Relaxed structures: Pr2O2Te

In Pr2O2Te, a fraction x of the O atoms was replaced by S. Every composition used one cell of 10 atoms with 4 of these sites, and the atoms and the lattice relaxed.

Pr2O2Te (I4/mmm), spin-polarized, relaxed in PBEsol (VASP):
{"group": "I4/mmm", "cell": {"a": 3.964, "c": 12.637}, "sites": [["O", "4d", 0, 0.5, 0.25], ["Pr", "4e", 0, 0, 0.3426], ["Te", "2a", 0, 0, 0]]}

Pr2SOTe (F222), spin-polarized, relaxed in PBEsol (VASP):
{"group": "F222", "cell": {"a": 5.971, "b": 6.0, "c": 13.193}, "sites": [["O", "4d", 0.25, 0.25, 0.75], ["Pr", "8g", 0, 0, 0.3545], ["S", "4c", 0.25, 0.25, 0.25], ["Te", "4a", 0, 0, 0]]}
